Relaxed structures: Sn6O

In Sn6O, every Sn atom was replaced by Si or Ge. Each began in the structure of Sn6O, and the atoms and the lattice relaxed within its symmetry.

Sn6O (P-31m), unstable to distortion according to a learned potential, relaxed in rev-vdW-DF2 (VASP):
{"group": "P-31m", "cell": {"a": 6.065, "c": 5.371}, "sites": [["O", "1a", 0, 0, 0], ["Sn", "6k", 0, 0.3456, 0.249]]}

Si6O (P-31m), unstable to distortion according to a learned potential, relaxed in rev-vdW-DF2 (VASP):
{"group": "P-31m", "cell": {"a": 5.086, "c": 4.416}, "sites": [["O", "1a", 0, 0, 0], ["Si", "6k", 0, 0.3907, 0.2495]]}

Ge6O (P-31m), unstable to distortion according to a learned potential, relaxed in rev-vdW-DF2 (VASP):
{"group": "P-31m", "cell": {"a": 5.527, "c": 4.7}, "sites": [["Ge", "6k", 0, 0.364, 0.2492], ["O", "1a", 0, 0, 0]]}
